SnGeHf2O8 (Cmm2)

This crystal was modelled from SnGeSi2O8 (Cmm2; itself made from SiO2 by substitution) by replacing Si by Hf.

We optimised the atoms and lattice with plane-wave PBE in GPAW, keeping the symmetry. We then ran the hybrid HSEsol (VASP) and r2SCAN (VASP) on the result. For comparison we relaxed it with the machine-learned potential SevenNet-0+D3(BJ).

Computing times, on virtual CPUs of a shared server
Method | k-points | One run
PBE (GPAW) | 6×6×5 | 4.1 min on 2 CPUs
r2SCAN (VASP) | 6×6×5 | not given
HSEsol (VASP) | 3×3×3 | not given
SevenNet-0+D3(BJ) | n/a | under 1 s on 1 CPU
One run is the wall time to compute the 12-atom cell from scratch, at fixed geometry with those k-points, plus any analysis of its bands, orbitals and charges, which differs between methods.

Orthorhombic, Cmm2 (No. 35), with a = 6.735 Å, b = 6.744 Å, c = 6.341 Å
O 4e (0, 0.308, 0.997), 4d (0.189, 0, 0.735), 4e (0, 0.289, 0.498), 4d (0.188, 0, 0.269)
Hf 2a (0, 0, 0.001), 2b (0, 1/2, 0.258)
Ge 2a (0, 0, 0.502)
Sn 2b (0, 1/2, 0.742)

Hf has 6 O at 2.08 to 2.12 Å; Sn has 6 O at 2.07 to 2.10 Å; Ge has 6 O at 1.95 Å.

Band gap (eV): PBE gives 2.29, HSEsol gives 3.90, r2SCAN gives 2.85
Formation energy (eV/atom): PBE gives −2.471, SevenNet-0+D3(BJ) gives −2.654
Volume per atom (Å³): PBE gives 12.00, SevenNet-0+D3(BJ) gives 11.76
Bulk modulus (GPa): SevenNet-0+D3(BJ) gives 199
Harmonic-mean electron mass (m_e): PBE gives 0.395, r2SCAN gives 0.422
Harmonic-mean hole mass (m_e): PBE gives 1.90, r2SCAN gives 1.83

In PBE the gap is direct; the valence edge is mainly O p.

At 0 K, SevenNet-0+D3(BJ) finds no imaginary vibration in a supercell of 48 atoms.